Relaxed structures: VCrCl6

Biaxial strain was applied to a sheet of VCrCl6 in its plane. Positive strain is tensile. Only the atoms relaxed in the strained cells.

A sheet of VCrCl6, +0.75% biaxial strain in its plane, spin-polarized, relaxed in PBEsol (VASP):
8
Lattice="6.0269 0 0 -3.0135 5.2195 0 0 0 15.6785" pbc="T T F"
Cl 3.847 0.016 6.512
Cl 1.104 1.88 6.512
Cl 4.089 3.323 6.512
Cr 3.013 1.74 7.839
V 0 3.48 7.839
Cl 2.18 0.016 9.167
Cl 4.923 1.88 9.167
Cl 1.937 3.323 9.167

A sheet of VCrCl6, +1.5% biaxial strain in its plane, spin-polarized, relaxed in PBEsol (VASP):
8
Lattice="6.0718 0 0 -3.0359 5.2583 0 0 0 15.6785" pbc="T T F"
Cl 3.862 0.016 6.516
Cl 1.119 1.906 6.516
Cl 4.127 3.336 6.516
Cr 3.036 1.753 7.839
V 0 3.506 7.839
Cl 2.21 0.016 9.162
Cl 4.953 1.906 9.162
Cl 1.945 3.336 9.162

A sheet of VCrCl6, +3% biaxial strain in its plane, spin-polarized, relaxed in PBEsol (VASP):
8
Lattice="6.1615 0 0 -3.0808 5.336 0 0 0 15.6785" pbc="T T F"
Cl 3.89 0.017 6.525
Cl 1.15 1.959 6.525
Cl 4.202 3.36 6.525
Cr 3.081 1.779 7.839
V 0 3.557 7.839
Cl 2.272 0.017 9.153
Cl 5.011 1.959 9.153
Cl 1.959 3.36 9.153
